Crystal record: Bi3In3ZrTe8 (R-3m)

This crystal was built from Y3In3ZrTe8 (R-3m) by replacing Y by Bi.

Method
Structure relaxed by r2SCAN in the program VASP. Also run on that structure: MS2 (GPAW). Relaxed separately: PBEsol (VASP) and the machine-learned potential PET-OMAD-S.

Computing times, on virtual CPUs of a shared Intel Xeon server
Method | k-points | One run
r2SCAN (VASP) | 4×4×4 | not given
r2SCAN (GPAW) | 4×4×4 | 6.7 min on 8 CPUs
PBEsol (VASP) | 4×4×4 | not given
MS2 (GPAW) | 4×4×4 | 9.5 min on 4 CPUs
mTASK (VASP) | 4×4×4 | not given
r2SCANh (VASP) | 3×3×3 | not given
HSE06 (VASP) | 3×3×3 | not given
PET-OMAD-S | n/a | under 1 s on 1 CPU
One run is the wall time to compute the 15-atom cell from scratch, at fixed geometry with those k-points, plus any analysis of its bands, orbitals and charges, which differs between methods.

Spin-orbit coupling is left out of the properties listed below, though the crystal holds Bi and Te.

Structure
Trigonal, R-3m (No. 166, hexagonal axes), with a = 8.895 Å, c = 22.903 Å
Bi 9d (0, 1/2, 1/2)
Zr 3b (0, 0, 1/2)
In 9e (0, 1/2, 0)
Te 6c (0, 0, 0.2473), 18h (0.1763, 0.3525, 0.0911)

Zr has 6 Te at 2.98 Å; In has 6 Te at 3.24 to 3.25 Å; Bi has 6 Te at 3.16 Å.

Properties
Property | r2SCAN | PBEsol | PET-OMAD-S | MS2
Band gap (eV) | 0.21 | 0.00 | n/a | 0.00
Formation energy (eV/atom) | −0.430 | −0.335 | −0.339 | n/a
Volume per atom (Å³) | 34.87 | 33.32 | 33.05 | n/a
Bulk modulus (GPa) | 29 | 33 | 35 | n/a
Shear modulus (GPa) | 21 | 20 | 20 | n/a
Debye temperature from elasticity (K) | 178 | 176 | 175 | n/a

mTASK in the program VASP disagrees on the band gap, giving 0.53 eV. The hybrid r2SCANh in the program VASP disagrees on the band gap, giving 0.45 eV.

Stability
At 0 K, PET-OMAD-S finds no imaginary vibration at the zone centre.